RhIr5Al6 (P4/mmm)

This crystal was derived from RhCo5Al6 (P4/mmm; itself made from CoAl by substitution) by replacing Co by Ir.

We optimised the atoms and lattice with plane-wave PBEsol in VASP, keeping the symmetry. For comparison we relaxed it with the machine-learned potential MACE-MPA-0.

Computing times, on virtual CPUs of a shared server
Method | k-points | Work | Runs | Total CPU time
PBEsol (VASP) | 12×12×2 | 5 cells of 12 atoms, relaxed | 29 | 98 min
r2SCAN (VASP) | 12×12×2 | 5 cells of 12 atoms, relaxed | 18 | 6.2 h
MACE-MPA-0 | n/a | 5 cells of 12 atoms, relaxed, some with phonons and elastic constants | 195 | 2.1 min
This crystal was computed as one of a series. A total includes any relaxation, mostly from another method's geometry, and further runs for band edges, spin states, other properties or references, whose cells and meshes can differ.

data_RhIr5Al6
_symmetry_space_group_name_H-M 'P4/mmm'
_symmetry_Int_Tables_number 123
_cell_length_a 2.987
_cell_length_b 2.987
_cell_length_c 17.93
_cell_angle_alpha 90
_cell_angle_beta 90
_cell_angle_gamma 90
loop_
_atom_site_label
_atom_site_fract_x
_atom_site_fract_y
_atom_site_fract_z
Al1 0 0 0.4164
Al2 0 0 0.2491
Al3 0 0 0.0815
Ir1 0.5 0.5 0.333
Ir2 0.5 0.5 0.1659
Ir3 0.5 0.5 0.5
Rh1 0.5 0.5 0

At 0 K, MACE-MPA-0 finds no imaginary vibration in a supercell of 48 atoms.

Property | PBEsol | MACE-MPA-0
Formation energy (eV/atom) | −0.970 | −0.981
Volume per atom (Å³) | 13.33 | 13.61
Bulk modulus (GPa) | n/a | 253

It has no band gap in PBEsol, and the states at the Fermi level are mainly Ir d and Rh d.